Crystal record: BaSc2Te4O12 (P-1)

BaSc2Te4O12 was modelled from BaSc2Se4O12 (P-1) by replacing Se by Te.

VASP relaxed the cell in HSE06, with PBE PAW potentials (O, Sc_sv, Te_GW, Ba_sv_GW), a 520 eV cutoff, Gaussian smearing of 0.02 eV, 25% exact exchange screened at 0.2 1/Å, and energies, forces and stresses corrected to twice the k-points along each axis by r2SCAN's change. A copy was also relaxed with r2SCAN (VASP) and the machine-learned potential MACE-MPA-0.

Computing times, on virtual CPUs of a shared Intel Xeon server
Method | k-points | One run
HSE06 (VASP) | 3×2×2 | 13 min on 16 CPUs
r2SCAN (VASP) | 4×3×3 | 4.8 min on 4 CPUs
mBJ (VASP) | 4×3×3 | 14 min on 2 CPUs
mBEEF (VASP) | 4×3×3 | 11 min on 2 CPUs
HSEsol (VASP) | 2×2×1 | 5.2 min on 4 CPUs
MACE-MPA-0 | n/a | under 1 s on 1 CPU
One run is the wall time to compute the 19-atom cell from scratch, at fixed geometry with those k-points, plus any analysis of its bands, orbitals and charges, which differs between methods. Semilocal runs correct the energies, forces and stresses of HSE06 (VASP) for a coarse k-mesh, and a single run's time leaves them out.

Spin-orbit coupling is left out of the properties listed below, though the crystal holds Te. The HSE06 k-mesh is coarse, which can put its gap about 0.1 eV off.

data_BaSc2Te4O12
_symmetry_space_group_name_H-M 'P-1'
_symmetry_Int_Tables_number 2
_cell_length_a 5.602
_cell_length_b 7.309
_cell_length_c 8.025
_cell_angle_alpha 87.13
_cell_angle_beta 88.85
_cell_angle_gamma 85.88
loop_
_atom_site_label
_atom_site_fract_x
_atom_site_fract_y
_atom_site_fract_z
O1 0.0175 0.7193 0.5654
O2 0.8371 0.3527 0.0919
O3 0.2243 0.9317 0.2908
O4 0.2879 0.0193 0.6567
O5 0.3078 0.4325 0.213
O6 0.5897 0.7425 0.1112
Sc1 0 0 0.5
Sc2 0.5 0.5 0
Te1 0.0153 0.5384 0.7342
Te2 0.4899 0.2073 0.6676
Ba1 0 0 0

At 0 K, MACE-MPA-0 finds no imaginary vibration in a supercell of 38 atoms.

Property | Method and value
Band gap (eV) | HSE06 gives 4.86, r2SCAN gives 3.87
Formation energy (eV/atom) | HSE06 gives −2.037, r2SCAN gives −2.149, MACE-MPA-0 gives −2.122
Volume per atom (Å³) | HSE06 gives 17.22, r2SCAN gives 16.93, MACE-MPA-0 gives 17.80
Bulk modulus (GPa) | MACE-MPA-0 gives 35

In HSE06 the gap is indirect.